Hexagonal NbMo3C2N2 from first principles

This crystal was modelled from WMo3C2N2 (P-6m2; itself made from MoN by substitution) by replacing W by Nb.

How was it computed?
PBEsol: plane-wave DFT (our DFT code), gave the structure
PET-OMAD-S: machine-learned potential, relaxed for itself
LDA: plane-wave DFT (VASP), relaxed for itself

Computing times, on virtual CPUs of a shared Intel Xeon (Granite Rapids) server
Method | k-points | One run
PBEsol (our DFT code) | 16×16×4 | 56 s on 1 CPU
LDA (VASP) | 16×16×4 | not given
r2SCAN (our DFT code) | 16×16×4 | 73 s on 1 CPU
PET-OMAD-S | n/a | under 1 s on 1 CPU
One run is the wall time to compute the 8-atom cell from scratch, at fixed geometry with those k-points, plus any analysis of its bands, orbitals and charges, which differs between methods.

The formation energy's elemental references include diamond-cubic C. The resistivity is only the part that phonons cause in a perfect, ordered crystal, by the Boltzmann equation with harmonic phonons and no thermal expansion. In tests, half of 39 compounds measured 1.2 to 2 times PBEsol's, in part from their defects. A third measured more, carbides often several times as much, and a few somewhat less. The mean over directions is the inverse of the mean conductivity, and is near a polycrystal's value.

Where are the atoms?
data_NbMo3C2N2
_symmetry_space_group_name_H-M 'P-6m2'
_symmetry_Int_Tables_number 187
_cell_length_a 2.888
_cell_length_b 2.888
_cell_length_c 11.323
_cell_angle_alpha 90
_cell_angle_beta 90
_cell_angle_gamma 120
loop_
_atom_site_label
_atom_site_fract_x
_atom_site_fract_y
_atom_site_fract_z
C1 0.6667 0.3333 0.3771
N1 0.3333 0.6667 0.125
Mo1 0 0 0.5
Mo2 0 0 0.2522
Nb1 0 0 0

What does the calculation predict?
Property | PBEsol | PET-OMAD-S | LDA
Formation energy (eV/atom) | −0.554 | −0.546 | −0.652
Volume per atom (Å³) | 10.22 | 10.22 | 10.13
Resistivity from phonons at 300 K (mean over directions), in μΩ cm | 37.5 | n/a | n/a
Bulk modulus (GPa) | 363 | 327 | n/a

It has no band gap in PBEsol, and the states at the Fermi level are mainly Mo d.

What is known of its stability?
At 0 K, PBEsol finds no imaginary vibration in a supercell of 144 atoms.